Orthorhombic Hg7Cu from first principles

This crystal was modelled from Ag7Cu (Cmmm) by replacing Ag by Hg.

How was it computed?
The geometry is from PBEsol (our DFT code, 420 eV cutoff) under symmetry constraints. Values from the hybrid HSE06 (our DFT code), the machine-learned potential PET-MAD-S 1.6 and r2SCAN (our DFT code) follow a separate relaxation.

Computing times, on virtual CPUs of a shared AMD EPYC server
Method | k-points | One run
PBEsol (our DFT code) | 6×6×14 | 73 s on 1 CPU
r2SCAN (our DFT code) | 6×6×14 | 72 s on 1 CPU
r2SCAN-L (VASP) | 6×6×14 | not given
HISS (our DFT code) | 5×5×11 | 76 s on 8 CPUs
HSE06 (our DFT code) | 5×5×11 | 50 s on 12 CPUs
PET-MAD-S 1.6 | n/a | under 1 s on 1 CPU
One run is the wall time to compute the 8-atom cell from scratch, at fixed geometry with those k-points, plus any analysis of its bands, orbitals and charges, which differs between methods.

The cell's proportions changed by 26% as it relaxed. A machine-learned potential finds that this structure, once disturbed, distorts and gains at least 35 meV per atom. HSE06 tends to make a metal's bands too wide and its moments too large, so a GGA is often nearer to measurement. The density of states is a broadened average over interpolated bands, and can be 20% or more from the value at the Fermi level itself. A review of the runs doubts the formation energy, volume per atom and density of states from PBEsol (SIESTA), as the pseudopotential, basis or grid may have caused an error.

What does the calculation predict?
Property | PBEsol | HSE06 | PET-MAD-S 1.6 | r2SCAN
Formation energy (eV/atom) | 0.047 | 0.045 | 0.081 | 0.086
Volume per atom (Å³) | 21.27 | 22.86 | 23.30 | 22.93
Density of states at E_F (states/eV per atom) | 0.32 | 0.27 | n/a | 0.33
Highest phonon at Γ (cm⁻¹) | 137 | n/a | 131 | 120

It has no band gap in PBEsol, and the states at the Fermi level are mainly Hg p and Hg s. It has none in HISS or HSE06 either. Local-orbital PBEsol in the program SIESTA disagrees on the volume per atom, giving 18.46 Å³.

What is known of its stability?
At 0 K, PBEsol finds a vibration that is very soft or unstable. In PBEsol it is unstable against its elements.

Where are the atoms?
The crystal is orthorhombic, Cmmm (No. 65), with a = 8.041 Å, b = 14.620 Å, c = 2.895 Å. Its sites are Cu 2a (0, 0, 0); Hg 2b (0, 1/2, 0), 4i (0, 0.2807, 0), 8q (0.203, 0.1161, 1/2).